Relaxed structures: RbTl2Bi

One point defect at a time was put into strained RbTl2Bi: Rb vacancy; Tl vacancy. The perfect cell has 32 atoms. Its lattice was held, and the atoms relaxed.

RbTl2Bi (I4/mmm), under -0.8% of biaxial strain in the (001) plane, relaxed in PBE (VASP):
{"group": "I4/mmm", "cell": {"a": 5.816, "c": 8.429}, "sites": [["Bi", "2a", 0, 0, 0], ["Rb", "2b", 0, 0, 0.5], ["Tl", "4d", 0, 0.5, 0.25]]}

RbTl2Bi (I4/mmm), under -0.8% of biaxial strain in the (001) plane, relaxed in PBEsol (SIESTA):
{"group": "I4/mmm", "cell": {"a": 5.816, "c": 7.979}, "sites": [["Bi", "2a", 0, 0, 0], ["Rb", "2b", 0, 0, 0.5], ["Tl", "4d", 0, 0.5, 0.25]]}

A neutral Rb vacancy in RbTl2Bi (I4/mmm), under -0.8% of biaxial strain in the (001) plane, 32-atom cell, relaxed in PBE (VASP):
{"group": "I4/mmm", "cell": {"a": 11.633, "c": 16.858}, "sites": [["Bi", "4d", 0, 0.5, 0.25], ["Bi", "4e", 0, 0, 0.2473], ["Bi", "8h", 0.2487, 0.2487, 0], ["Rb", "2a", 0, 0, 0], ["Rb", "4c", 0, 0.5, 0], ["Rb", "8f", 0.25, 0.25, 0.25], ["Tl", "16n", 0, 0.2278, 0.386], ["Tl", "16n", 0, 0.2517, 0.1257]]}

A neutral Rb vacancy in RbTl2Bi (I4/mmm), under -0.8% of biaxial strain in the (001) plane, 32-atom cell, relaxed in PBEsol (SIESTA):
{"group": "I4/mmm", "cell": {"a": 11.633, "c": 15.957}, "sites": [["Bi", "4d", 0, 0.5, 0.25], ["Bi", "4e", 0, 0, 0.2493], ["Bi", "8h", 0.2475, 0.2475, 0], ["Rb", "2a", 0, 0, 0], ["Rb", "4c", 0, 0.5, 0], ["Rb", "8f", 0.25, 0.25, 0.25], ["Tl", "16n", 0, 0.2291, 0.3857], ["Tl", "16n", 0, 0.2516, 0.1261]]}

A neutral Tl vacancy in RbTl2Bi (I4/mmm), under -0.8% of biaxial strain in the (001) plane, 32-atom cell, relaxed in PBE (VASP):
{"group": "I-4m2", "cell": {"a": 11.633, "c": 16.858}, "sites": [["Bi", "8i", 0, 0.2485, 0.8764], ["Bi", "8i", 0, 0.2587, 0.3701], ["Rb", "8i", 0, 0.2207, 0.6094], ["Rb", "8i", 0, 0.2545, 0.1282], ["Tl", "2a", 0, 0, 0], ["Tl", "2c", 0, 0.5, 0.25], ["Tl", "2d", 0, 0.5, 0.75], ["Tl", "4e", 0, 0, 0.245], ["Tl", "4f", 0, 0.5, 0.5036], ["Tl", "8g", 0.2435, 0.2435, 0], ["Tl", "8h", 0.2443, 0.2557, 0.75]]}

A neutral Tl vacancy in RbTl2Bi (I4/mmm), under -0.8% of biaxial strain in the (001) plane, 32-atom cell, relaxed in PBEsol (SIESTA):
{"group": "I-4m2", "cell": {"a": 11.633, "c": 15.957}, "sites": [["Bi", "8i", 0, 0.2484, 0.1251], ["Bi", "8i", 0, 0.2593, 0.629], ["Rb", "8i", 0, 0.2225, 0.3878], ["Rb", "8i", 0, 0.255, 0.8734], ["Tl", "2a", 0, 0, 0], ["Tl", "2c", 0, 0.5, 0.25], ["Tl", "2d", 0, 0.5, 0.75], ["Tl", "4e", 0, 0, 0.2437], ["Tl", "4f", 0, 0.5, 0.0062], ["Tl", "8g", 0.2448, 0.2448, 0], ["Tl", "8h", 0.2461, 0.2539, 0.25]]}
